Relaxed structures: NaTaO3

Films of NaTaO3 with (001) faces were cut to different thicknesses. Each has the bulk's composition, and bare surfaces. The in-plane lattice was held at the bulk's, and all atoms relaxed.

The (001) surface of NaTaO3 (Pnma), 5.5 Å film, relaxed in PBE (VASP):
20
Lattice="5.5839 0 0 0 7.8612 0 0 0 18.1545" pbc="T T F"
O 4.445 0 6.716
O 4.445 3.93 6.716
Na 0.113 1.965 7.116
Na 0.113 5.896 7.115
O 2.573 1.965 7.541
O 2.573 5.896 7.54
Ta 3.018 0 7.844
Ta 3.018 3.931 7.844
O 1.019 -0.001 8.64
O 1.019 3.931 8.64
O 3.81 -0.001 9.515
O 3.81 3.931 9.515
Ta 0.226 0 10.31
Ta 0.226 3.931 10.31
O 5.365 1.965 10.613
O 5.365 5.896 10.614
Na 2.905 1.965 11.039
Na 2.905 5.896 11.04
O 1.653 0 11.438
O 1.653 3.93 11.438

The (001) surface of NaTaO3 (Pnma), 8.3 Å film, relaxed in PBE (VASP):
30
Lattice="5.5839 0 0 0 7.8612 0 0 0 20.9184" pbc="T T F"
O 4.295 0.013 6.676
O 4.295 3.918 6.676
Na 0.007 5.896 7.231
O 2.431 5.896 7.444
Na 5.575 1.965 7.455
O 2.586 1.965 7.754
Ta 2.89 3.976 7.825
Ta 2.89 7.816 7.825
O 0.981 3.952 8.75
O 0.981 7.84 8.75
O 3.822 4.154 9.449
O 3.822 7.638 9.449
Na 2.893 1.965 10.344
O 5.37 1.965 10.297
Ta 0 0 10.459
Ta 0 3.931 10.459
O 0.214 5.896 10.622
Na 2.691 5.896 10.574
O 1.762 0.223 11.469
O 1.762 3.707 11.469
O 4.603 0.021 12.168
O 4.603 3.91 12.168
Ta 2.694 0.045 13.094
Ta 2.694 3.886 13.094
O 2.998 5.896 13.164
O 3.153 1.965 13.474
Na 0.009 5.896 13.464
Na 5.577 1.965 13.687
O 1.289 3.943 14.242
O 1.289 7.849 14.242

The (001) surface of NaTaO3 (Pnma), 11.1 Å film, relaxed in PBE (VASP):
40
Lattice="5.5839 0 0 0 7.8612 0 0 0 23.6822" pbc="T T F"
O 4.394 0 6.646
O 4.394 3.931 6.646
Na 0.071 1.965 7.208
Na 0.071 5.896 7.207
O 2.53 1.965 7.494
O 2.53 5.896 7.493
Ta 2.966 0 7.767
Ta 2.966 3.931 7.767
O 1.015 0 8.699
O 1.015 3.931 8.699
O 3.838 0 9.406
O 3.838 3.931 9.406
Ta 0.154 0 10.38
Ta 0.154 3.931 10.38
O 5.5 1.965 10.492
O 5.501 5.896 10.492
Na 2.996 1.965 10.674
Na 2.996 5.896 10.674
O 1.663 0 11.539
O 1.663 3.93 11.539
O 4.455 0 12.143
O 4.455 3.93 12.143
Na 0.204 1.965 13.008
Na 0.204 5.896 13.008
O 2.708 1.965 13.191
O 2.709 5.896 13.19
Ta 2.946 0 13.302
Ta 2.946 3.931 13.302
O 1.046 0 14.276
O 1.046 3.931 14.276
O 3.807 0 14.983
O 3.807 3.931 14.983
Ta 0.174 0 15.915
Ta 0.174 3.931 15.915
O 5.322 1.965 16.188
O 5.322 5.896 16.189
Na 2.863 1.965 16.475
Na 2.863 5.896 16.475
O 1.602 0 17.036
O 1.602 3.931 17.036
